Relaxed structures: WSSe

One point defect at a time was put into WSSe: S vacancy (site 2 of 2); S-on-Se antisite (site 1 of 2); S interstitial. The perfect cell has 36 atoms. Its lattice was held, and the atoms relaxed.

A neutral S vacancy (site 2 of 2) in WSSe (P-6m2), 36-atom cell, relaxed in PBE+D3(BJ) (VASP):
{"group": "P31m", "cell": {"a": 5.569, "c": 24.943}, "sites": [["S", "1a", 0, 0, 0.8211], ["S", "2b", "1/3", "2/3", 0.179], ["S", "2b", "1/3", "2/3", 0.821], ["S", "3c", 0, 0.3329, 0.0628], ["S", "3c", 0, 0.3334, 0.9382], ["Se", "1a", 0, 0, 0.3092], ["Se", "1a", 0, 0, 0.6903], ["Se", "2b", "1/3", "2/3", 0.3085], ["Se", "2b", "1/3", "2/3", 0.6903], ["Se", "3c", 0, 0.3332, 0.4314], ["Se", "3c", 0, 0.3334, 0.5687], ["W", "1a", 0, 0, 0.0004], ["W", "1a", 0, 0, 0.5], ["W", "2b", "1/3", "2/3", 0.0005], ["W", "2b", "1/3", "2/3", 0.5], ["W", "3c", 0, 0.3268, 0.2402], ["W", "3c", 0, 0.3333, 0.7593]]}

A neutral S-on-Se antisite (site 1 of 2) in WSSe (P-6m2), 36-atom cell, relaxed in PBE+D3(BJ) (VASP):
{"group": "P31m", "cell": {"a": 5.569, "c": 24.943}, "sites": [["S", "1a", 0, 0, 0.1793], ["S", "1a", 0, 0, 0.3046], ["S", "1a", 0, 0, 0.8207], ["S", "2b", "1/3", "2/3", 0.1807], ["S", "2b", "1/3", "2/3", 0.8207], ["S", "3c", 0, 0.3333, 0.9381], ["S", "3c", 0, 0.3334, 0.0627], ["Se", "1a", 0, 0, 0.6898], ["Se", "2b", "1/3", "2/3", 0.3111], ["Se", "2b", "1/3", "2/3", 0.6898], ["Se", "3c", 0, 0.3325, 0.4307], ["Se", "3c", 0, 0.3336, 0.568], ["W", "1a", 0, 0, 0.0004], ["W", "1a", 0, 0, 0.4995], ["W", "2b", "1/3", "2/3", 0.0004], ["W", "2b", "1/3", "2/3", 0.4993], ["W", "3c", 0, 0.3297, 0.2422], ["W", "3c", 0, 0.3333, 0.7589]]}

A neutral S interstitial in WSSe (P-6m2), 36-atom cell, relaxed in PBE+D3(BJ) (VASP):
37
Lattice="4.8228 2.7845 0 0 5.5689 0 0 0 24.9428" pbc="T T T"
S 1.572 2.75 1.304
S 3.178 5.533 1.303
S 4.784 8.319 1.303
S 3.076 3.619 3.928
S 1.461 6.396 3.893
S 4.673 6.4 3.893
W 1.419 2.662 5.43
W 3.064 5.523 5.441
W 4.719 8.225 5.441
S 3.072 3.616 6.852
Se 1.456 6.407 7.2
Se 4.68 6.391 7.2
Se 2.58 3.333 9.013
Se 0.209 5.678 11.169
Se 3.426 5.676 11.169
Se 1.798 2.881 11.34
W 3.475 3.849 12.917
W 0.149 3.856 12.921
W 1.818 6.534 12.921
Se 1.809 2.888 14.57
Se 0.204 5.675 14.64
Se 3.42 5.672 14.64
Se 0.124 3.768 17.333
Se 3.334 3.768 17.332
Se 1.729 6.557 17.333
W 1.725 2.839 19.04
W 0.117 5.624 19.037
W 3.333 5.623 19.037
S 0.114 3.766 20.564
S 3.33 3.766 20.565
S 1.722 6.549 20.564
S 1.577 2.753 23.168
S 3.185 5.538 23.168
S 4.793 8.322 23.168
W 3.181 3.68 24.707
W 1.574 6.464 24.708
W 4.789 6.464 24.708
